Relaxed structures: Ga5Te3S2

Hydrostatic pressure was applied to Ga5Te3S2. The atoms and the lattice relaxed at each pressure.

Ga5Te3S2 (I4/mmm), unstable to distortion according to a learned potential, relaxed in PBE+D3(BJ) (VASP):
{"group": "I4/mmm", "cell": {"a": 3.967, "c": 28.347}, "sites": [["Ga", "2b", 0, 0, 0.5], ["Ga", "4e", 0, 0, 0.0998], ["Ga", "4e", 0, 0, 0.3179], ["S", "4e", 0, 0, 0.4033], ["Te", "2a", 0, 0, 0], ["Te", "4e", 0, 0, 0.1998]]}

Ga5Te3S2 (I4/mmm), at 1 GPa, relaxed in PBE+D3(BJ) (VASP):
{"group": "I4/mmm", "cell": {"a": 3.949, "c": 28.078}, "sites": [["Ga", "2b", 0, 0, 0.5], ["Ga", "4e", 0, 0, 0.1001], ["Ga", "4e", 0, 0, 0.3168], ["S", "4e", 0, 0, 0.4031], ["Te", "2a", 0, 0, 0], ["Te", "4e", 0, 0, 0.2004]]}

Ga5Te3S2 (I4/mmm), at 2 GPa, relaxed in PBE+D3(BJ) (VASP):
{"group": "I4/mmm", "cell": {"a": 3.93, "c": 27.874}, "sites": [["Ga", "2b", 0, 0, 0.5], ["Ga", "4e", 0, 0, 0.1003], ["Ga", "4e", 0, 0, 0.3162], ["S", "4e", 0, 0, 0.4029], ["Te", "2a", 0, 0, 0], ["Te", "4e", 0, 0, 0.2008]]}

Ga5Te3S2 (I4/mmm), at 4 GPa, relaxed in PBE+D3(BJ) (VASP):
{"group": "I4/mmm", "cell": {"a": 3.896, "c": 27.54}, "sites": [["Ga", "2b", 0, 0, 0.5], ["Ga", "4e", 0, 0, 0.1005], ["Ga", "4e", 0, 0, 0.3154], ["S", "4e", 0, 0, 0.4029], ["Te", "2a", 0, 0, 0], ["Te", "4e", 0, 0, 0.2014]]}
